Relaxed structures: WTi3Mo2C6

One point defect at a time was put into WTi3Mo2C6: C vacancy (next to 2 Mo, 3 Ti and 1 W); C vacancy (next to 1 Mo, 3 Ti and 2 W); Ti vacancy (site 2 of 2). The perfect cell has 36 atoms. Its lattice was held, and the atoms relaxed.

WTi3Mo2C6 (C2/m), relaxed in PBEsol:
{"group": "C2/m", "cell": {"a": 10.156, "b": 3.035, "c": 8.608, "beta": 115.55}, "sites": [["C", "4i", 0.0018, 0, 0.2508], ["C", "4i", 0.1642, 0.5, 0.0836], ["C", "4i", 0.1669, 0.5, 0.582], ["Mo", "4i", 0.168, 0.5, 0.8364], ["Ti", "2a", 0, 0, 0], ["Ti", "4i", 0.1677, 0.5, 0.3322], ["W", "2c", 0, 0, 0.5]]}

A neutral C vacancy (next to 2 Mo, 3 Ti and 1 W) in WTi3Mo2C6 (C2/m), 36-atom cell, relaxed in r2SCAN:
35
Lattice="5.114 -4.5831 0.0023 5.114 4.5831 0.0023 -3.7439 0 7.8155" pbc="T T T"
Ti 10.188 0.012 0.018
Ti 5.074 1.516 0.015
C 6.49 -3.066 0.662
C 6.49 0.01 0.662
C 6.475 3.055 0.666
Mo 2.724 0.074 1.24
Mo 7.838 1.454 1.242
Mo 2.783 3.055 1.33
C -0.918 0.01 1.963
C 4.196 1.518 1.965
Ti 0.516 -1.528 2.563
Ti 0.524 1.455 2.649
Ti 5.638 0.073 2.651
C 1.84 -3.05 3.271
C 6.95 -1.528 3.269
C 1.84 -0.005 3.271
W 3.254 -4.569 3.87
W 3.254 1.513 3.87
W 3.179 -1.528 4.001
C 4.633 -3.043 4.534
C 4.633 -0.012 4.534
C 4.596 3.055 4.56
Ti 0.863 0.008 5.218
Ti 5.977 1.52 5.22
Ti 0.929 3.055 5.205
C 2.29 -1.528 5.84
C 2.308 1.544 5.857
C 2.308 4.566 5.857
Mo 3.71 0.037 6.505
Mo -1.404 1.491 6.503
Mo -1.386 -1.528 6.655
C 0.017 -3.052 7.175
C 0.017 -0.004 7.175
C -0.006 3.055 7.162
Ti 1.461 -1.528 7.712

A neutral C vacancy (next to 2 Mo, 3 Ti and 1 W) in WTi3Mo2C6 (C2/m), 36-atom cell, relaxed in PBEsol:
35
Lattice="5.0778 -4.5532 0.0028 5.0778 4.5532 0.0028 -3.7167 0 7.7647" pbc="T T T"
Ti 10.131 0.011 0.017
Ti 5.053 1.507 0.014
C 6.442 -3.044 0.658
C 6.442 0.009 0.658
C 6.433 3.035 0.661
Mo 2.709 0.063 1.245
Mo 7.787 1.455 1.247
Mo 7.835 -1.518 1.312
C -0.912 0.01 1.945
C 4.166 1.508 1.948
Ti 0.494 -1.518 2.556
Ti 5.595 0.068 2.629
Ti 0.517 1.45 2.626
C 6.899 -1.518 3.248
C 1.822 -0.008 3.246
C 6.899 1.525 3.249
W 3.229 -4.536 3.854
W 3.229 1.501 3.854
W 3.16 -1.518 3.962
C 4.606 -3.025 4.508
C 4.606 -0.011 4.508
C 4.572 3.035 4.534
Ti 5.984 -1.518 5.17
Ti 0.871 0.011 5.184
Ti 5.949 1.507 5.187
C 2.274 -1.518 5.807
C 2.29 1.535 5.822
C 2.29 4.536 5.822
Mo 3.687 0.024 6.473
Mo -1.39 1.494 6.47
Mo -1.383 -1.518 6.575
C 0.015 -3.032 7.13
C 0.015 -0.004 7.13
C 0 3.035 7.118
Ti 1.436 -1.518 7.67

A neutral C vacancy (next to 1 Mo, 3 Ti and 2 W) in WTi3Mo2C6 (C2/m), 36-atom cell, relaxed in r2SCAN:
35
Lattice="5.114 -4.5831 0.0023 5.114 4.5831 0.0023 -3.7439 0 7.8155" pbc="T T T"
Ti 5.092 -1.537 0.01
Ti 5.092 1.537 0.01
C 6.49 0 0.642
C 6.49 -3.067 0.66
C 6.49 3.067 0.66
Mo 2.803 -3.022 1.258
Mo 2.799 0 1.338
Mo 2.803 3.022 1.258
C 4.208 -1.522 1.978
C -0.931 0 1.968
C 4.208 1.522 1.978
Ti 5.665 0 2.515
Ti 5.556 -3.052 2.608
Ti 5.556 3.052 2.608
C 1.852 -3.046 3.275
C 1.856 0 3.278
C 1.852 3.046 3.275
W 3.187 -1.598 3.866
W 3.187 1.598 3.866
W -1.877 0 3.959
C 4.636 -3.04 4.549
C 4.636 3.04 4.549
Ti 0.919 0 5.196
Ti 0.96 -2.973 5.269
Ti 0.96 2.973 5.269
C 2.285 -1.516 5.852
C 7.393 0 5.857
C 2.285 1.516 5.852
Mo -1.407 -1.538 6.521
Mo -1.407 1.538 6.521
Mo 3.632 0 6.594
C 5.109 -1.518 7.148
C 5.109 1.518 7.148
C -0.034 0 7.169
Ti 6.489 0 7.797

A neutral C vacancy (next to 1 Mo, 3 Ti and 2 W) in WTi3Mo2C6 (C2/m), 36-atom cell, relaxed in PBEsol:
35
Lattice="5.0778 -4.5532 0.0028 5.0778 4.5532 0.0028 -3.7167 0 7.7647" pbc="T T T"
Ti 5.062 -1.529 0.009
Ti 5.062 1.529 0.009
C 6.444 0 0.64
C 1.367 -1.505 0.652
C 1.367 1.505 0.652
Mo 2.782 -3.011 1.266
Mo 2.776 0 1.317
Mo 2.782 3.011 1.266
C 4.177 -1.511 1.961
C -0.918 0 1.951
C 4.177 1.511 1.961
Ti 5.611 0 2.504
Ti 5.522 -3.031 2.596
Ti 5.522 3.031 2.596
C 1.832 -3.027 3.252
C 1.836 0 3.252
C 1.832 3.027 3.252
W 3.169 -1.577 3.849
W 3.169 1.577 3.849
W -1.866 0 3.917
C 4.61 -3.021 4.522
C 4.61 3.021 4.522
Ti 0.956 -2.961 5.229
Ti 0.91 0 5.168
Ti 0.956 2.961 5.229
C 2.268 -1.506 5.818
C 7.345 0 5.826
C 2.268 1.506 5.818
Mo 3.681 -3.022 6.475
Mo 3.611 0 6.545
Mo 3.681 3.022 6.475
C 5.073 -1.508 7.104
C -0.031 0 7.122
C 5.073 1.508 7.104
Ti 6.436 0 7.749

A neutral Ti vacancy (site 2 of 2) in WTi3Mo2C6 (C2/m), 36-atom cell, relaxed in r2SCAN:
35
Lattice="5.114 -4.5831 0.0023 5.114 4.5831 0.0023 -3.7439 0 7.8155" pbc="T T T"
Ti 5.097 -1.498 0.044
Ti 10.193 0 0.02
Ti 5.097 1.498 0.044
C 6.473 -3.05 0.659
C 6.44 0 0.675
C 6.473 3.05 0.659
Mo 7.817 -1.443 1.269
Mo 2.832 0 1.309
Mo 7.817 1.443 1.269
C 4.148 -1.537 1.967
C -0.939 0 1.964
C 4.148 1.537 1.967
Ti 5.617 -3.006 2.596
Ti 5.617 3.006 2.596
C 1.892 -3.043 3.282
C 1.865 0 3.27
C 1.892 3.043 3.282
W 8.294 0 3.836
W 3.339 -1.466 3.859
W 3.339 1.466 3.859
C 4.636 -3.046 4.546
C 4.636 3.046 4.546
C 4.643 0 4.564
Ti 6.027 -1.51 5.193
Ti 0.908 0 5.223
Ti 6.027 1.51 5.193
C 2.311 -1.527 5.854
C 7.424 0 5.852
C 2.311 1.527 5.854
Mo 3.69 -3.03 6.58
Mo 3.689 0 6.556
Mo 3.69 3.03 6.58
C -0.006 -3.059 7.165
C -0.005 0 7.157
C -0.006 3.059 7.165

A neutral Ti vacancy (site 2 of 2) in WTi3Mo2C6 (C2/m), 36-atom cell, relaxed in PBEsol:
35
Lattice="5.0778 -4.5532 0.0028 5.0778 4.5532 0.0028 -3.7167 0 7.7647" pbc="T T T"
Ti 5.066 -1.494 0.036
Ti 10.132 0 0.017
Ti 5.066 1.494 0.036
C 6.431 -3.031 0.655
C 6.403 0 0.679
C 6.431 3.031 0.655
Mo 7.772 -1.451 1.274
Mo 2.805 0 1.302
Mo 7.772 1.451 1.274
C -0.93 0 1.947
C 4.127 -1.519 1.952
C 4.127 1.519 1.952
Ti 5.561 -2.994 2.582
Ti 5.561 2.994 2.582
C 1.843 0 3.246
C 1.864 -3.029 3.251
C 1.864 3.029 3.251
W 8.246 0 3.833
W 3.298 -1.464 3.851
W 3.298 1.464 3.851
C 4.607 -3.03 4.522
C 4.62 0 4.524
C 4.607 3.03 4.522
Ti 5.984 -1.502 5.16
Ti 0.906 0 5.186
Ti 5.984 1.502 5.16
C 2.292 -1.517 5.817
C 7.367 0 5.82
C 2.292 1.517 5.817
Mo -1.407 -1.534 6.517
Mo 3.67 0 6.507
Mo -1.407 1.534 6.517
C -0.003 -3.039 7.118
C -0.001 0 7.113
C -0.003 3.039 7.118
